TaNbMo8 (P4/m)

TaNbMo8 was built from TaMo4 (I4/m) by making a 1 + 1 superlattice of Ta and Nb (001) planes.

VASP relaxed the cell in r2SCAN, with PBE PAW potentials (Nb_sv, Mo_sv, Ta_pv), a 450 eV cutoff, Gaussian smearing of 0.1 eV. A copy was also relaxed with PBEsol (VASP), the machine-learned potential SevenNet-0 and SG4 (VASP).

Computing times, on virtual CPUs of a shared Intel Xeon server
Method | k-points | One run
r2SCAN (VASP) | 10×5×5 | not given
r2SCAN (GPAW) | 10×5×5 | 4.3 min on 8 CPUs
PBEsol (VASP) | 10×5×5 | not given
SG4 (VASP) | 10×5×5 | not given
SevenNet-0 | n/a | under 1 s on 1 CPU
One run is the wall time to compute the 10-atom cell from scratch, at fixed geometry with those k-points, plus any analysis of its bands, orbitals and charges, which differs between methods.

SG4 is a GGA for solids, built on the semiclassical atom's expansion to fourth order. The density of states is a broadened average over interpolated bands, and can be 20% or more from the value at the Fermi level itself.

Property | Method and value
Formation energy (eV/atom) | r2SCAN gives −0.091, PBEsol gives −0.087, SevenNet-0 gives −0.134, SG4 gives −0.086
Volume per atom (Å³) | r2SCAN gives 16.10, PBEsol gives 15.73, SevenNet-0 gives 16.37, SG4 gives 15.75
Bulk modulus (GPa) | SevenNet-0 gives 232
Density of states within 0.4 eV of E_F (states/eV per atom) | r2SCAN gives 0.49, PBEsol gives 0.53, SG4 gives 0.53

It has no band gap in r2SCAN, and the states at the Fermi level are mainly Mo d.

At 0 K, SevenNet-0 finds no imaginary vibration in a supercell of 40 atoms.

The crystal is tetragonal (P4/m). Its primitive cell in extended XYZ format, in Å:
10
Lattice="0 0 -3.1742 0 -7.1213 0 -7.1213 0 0" pbc="T T T"
Mo -1.399 -2.846 0
Mo -4.963 -6.402 -1.587
Mo -5.722 -4.276 0
Mo -2.158 -0.719 -1.587
Mo -4.276 -1.399 0
Mo -0.719 -4.963 -1.587
Mo -2.846 -5.722 0
Mo -6.402 -2.158 -1.587
Nb 0 0 0
Ta -3.561 -3.561 -1.587